Computed properties of Ta8V3Mo (I4mm)

This crystal was modelled from Ta2Mo (P4/mmm) by replacing 75% of the Mo by V in an ordered pattern.

Structure relaxed by r2SCAN in a DFT program. Relaxed separately: the hybrid HISS, PBEsol and the machine-learned potential MACE-MPA-0.

Computing times, on virtual CPUs of a shared AMD EPYC server
Method | k-points | One run
r2SCAN | 7×7×7 | 1.9 min on 1 CPU
PBEsol | 7×7×7 | 67 s on 1 CPU
HISS | 7×7×7 | 1.7 min on 12 CPUs
MACE-MPA-0 | n/a | under 1 s on 1 CPU
One run is the wall time to compute the 12-atom cell from scratch, at fixed geometry with those k-points, plus any analysis of its bands, orbitals and charges, which differs between methods.

r2SCAN: This metal's shear constants change too much with the k-mesh or smearing to give. HISS tends to make a metal's bands too wide and its moments too large, so a GGA is often nearer to measurement. HISS is a doubly range-separated hybrid on PBE, with exact exchange only at middle range. The density of states is a broadened average over interpolated bands, and can be 20% or more from the value at the Fermi level itself.

data_Ta8V3Mo
_symmetry_space_group_name_H-M 'I4mm'
_symmetry_Int_Tables_number 107
_cell_length_a 4.544
_cell_length_b 4.544
_cell_length_c 19.388
_cell_angle_alpha 90
_cell_angle_beta 90
_cell_angle_gamma 90
loop_
_atom_site_label
_atom_site_fract_x
_atom_site_fract_y
_atom_site_fract_z
Mo1 0 0 0.0809
V1 0 0 0.5805
V2 0 0 0.4194
V3 0 0 0.9167
Ta1 0 0.5 0.4994
Ta2 0 0 0.2516
Ta3 0 0 0.7502
Ta4 0 0.5 0.1608
Ta5 0 0.5 0.3402

At 0 K, PBEsol finds no imaginary vibration at the zone centre.

Property | r2SCAN | HISS | PBEsol | MACE-MPA-0
Formation energy (eV/atom) | −0.014 | n/a | −0.009 | −0.015
Volume per atom (Å³) | 16.68 | 16.70 | 16.33 | 16.84
Bulk modulus (GPa) | 203 | n/a | 208 | 203
Density of states within 0.4 eV of E_F (states/eV per atom) | 1.30 | 0.83 | 1.33 | n/a
Shear modulus (GPa) | n/a | n/a | 63 | 44
Debye temperature from elasticity (K) | n/a | n/a | 278 | 233

It has no band gap in r2SCAN, and the states at the Fermi level are mainly Ta d and V d. It has none in HISS either.